Relaxed structures: Ca2FeSbO6

Biaxial strain was applied to Ca2FeSbO6 in the (100) plane. Positive strain is tensile. Indices refer to the conventional cell of the ordered crystal (P21/m). The atoms and the rest of the lattice relaxed, so that the only stress is the imposed one.

Ca2FeSbO6 (P21/m), spin-polarized, not the ground state, relaxed in PBE (VASP):
{"group": "P2_1/m", "cell": {"a": 5.507, "b": 7.769, "c": 5.666, "beta": 90.35}, "sites": [["Ca", "2e", 0.0041, 0.75, 0.9569], ["Ca", "2e", 0.4812, 0.75, 0.433], ["Fe", "2b", 0.5, 0, 0], ["O", "2e", 0.1063, 0.25, 0.4645], ["O", "2e", 0.4203, 0.25, 0.975], ["O", "4f", 0.1926, 0.5505, 0.2102], ["O", "4f", 0.2932, 0.549, 0.698], ["Sb", "2c", 0, 0, 0.5]]}

Ca2FeSbO6 (P21/m), +1.5% biaxial strain in the (100) plane, spin-polarized, not the ground state, relaxed in PBE (VASP):
{"group": "P2_1/m", "cell": {"a": 5.439, "b": 7.885, "c": 5.752, "beta": 90.03}, "sites": [["Ca", "2e", 0.0096, 0.75, 0.9532], ["Ca", "2e", 0.4808, 0.75, 0.4285], ["Fe", "2b", 0.5, 0, 0], ["O", "2e", 0.1039, 0.25, 0.4639], ["O", "2e", 0.4191, 0.25, 0.9743], ["O", "4f", 0.1928, 0.5507, 0.21], ["O", "4f", 0.2952, 0.549, 0.6953], ["Sb", "2c", 0, 0, 0.5]]}

Ca2FeSbO6 (P21/m), +3% biaxial strain in the (100) plane, spin-polarized, not the ground state, relaxed in PBE (VASP):
{"group": "P2_1/m", "cell": {"a": 5.374, "b": 8.001, "c": 5.837, "beta": 90.19}, "sites": [["Ca", "2e", 0.0143, 0.25, 0.0505], ["Ca", "2e", 0.48, 0.25, 0.5764], ["Fe", "2b", 0.5, 0, 0], ["O", "2e", 0.1015, 0.75, 0.536], ["O", "2e", 0.4191, 0.75, 0.0256], ["O", "4f", 0.1928, 0.0508, 0.79], ["O", "4f", 0.2973, 0.0489, 0.307], ["Sb", "2c", 0, 0, 0.5]]}

Ca2FeSbO6 (P21/m), +4.5% biaxial strain in the (100) plane, spin-polarized, not the ground state, relaxed in PBE (VASP):
{"group": "P2_1/m", "cell": {"a": 5.308, "b": 8.118, "c": 5.922, "beta": 90.41}, "sites": [["Ca", "2e", 0.0188, 0.25, 0.0545], ["Ca", "2e", 0.4789, 0.25, 0.5814], ["Fe", "2b", 0.5, 0, 0], ["O", "2e", 0.0996, 0.75, 0.5354], ["O", "2e", 0.4195, 0.75, 0.025], ["O", "4f", 0.193, 0.0509, 0.7899], ["O", "4f", 0.2991, 0.049, 0.3091], ["Sb", "2c", 0, 0, 0.5]]}

Ca2FeSbO6 (P21/m), +4.5% biaxial strain in the (100) plane, other dimensions held, spin-polarized, not the ground state, relaxed in PBE (VASP):
{"group": "P2_1/m", "cell": {"a": 5.507, "b": 8.118, "c": 5.922, "beta": 90.36}, "sites": [["Ca", "2e", 0.0105, 0.75, 0.9519], ["Ca", "2e", 0.4794, 0.75, 0.4254], ["Fe", "2b", 0.5, 0, 0], ["O", "2e", 0.1018, 0.25, 0.4637], ["O", "2e", 0.4212, 0.25, 0.9723], ["O", "4f", 0.1937, 0.551, 0.2146], ["O", "4f", 0.2921, 0.5486, 0.695], ["Sb", "2c", 0, 0, 0.5]]}
